La4As3N (Pm-3m)

La4As3N was built from LaN (Fm-3m) by replacing 75% of the N by As in an ordered pattern.

Method
Structure relaxed by PBE in the program VASP. Relaxed separately: the machine-learned potential MACE-MPA-0.

Computing times, on virtual CPUs of a shared server
Method | k-points | One run
PBE (VASP) | 5×5×5 | 3.6 min on 1 CPU
HSE03 (VASP) | 3×3×3 | 20 min on 2 CPUs
MACE-MPA-0 | n/a | under 1 s on 1 CPU
One run is the wall time to compute the 8-atom cell from scratch, at fixed geometry with those k-points, plus any analysis of its bands, orbitals and charges, which differs between methods.

A machine-learned potential finds that this structure, once disturbed, distorts and gains at least 179 meV per atom.

Structure
The crystal is cubic (Pm-3m). Its primitive cell in JSON:
{"lattice_angstrom": [[0.0, -6.0243, 0.0], [0.0, 0.0, -6.0243], [6.0243, 0.0, 0.0]], "species": ["As", "As", "As", "N", "La", "La", "La", "La"], "fractional": [[0.5, 0.5, 0.5], [0.5, 0.0, 0.0], [0.0, 0.5, 0.0], [0.0, 0.0, 0.5], [0.0, 0.0, 0.0], [0.0, 0.5, 0.5], [0.5, 0.0, 0.5], [0.5, 0.5, 0.0]]}

Properties
Method | Formation energy (eV/atom) | Volume per atom (Å³) | Bulk modulus (GPa)
PBE | −1.272 | 27.33 | 71
MACE-MPA-0 | −1.284 | 27.28 | 68

It has no band gap in PBE.

Stability
At 0 K, PBE finds it unstable, with imaginary vibration at the zone centre (down to 278i cm⁻¹).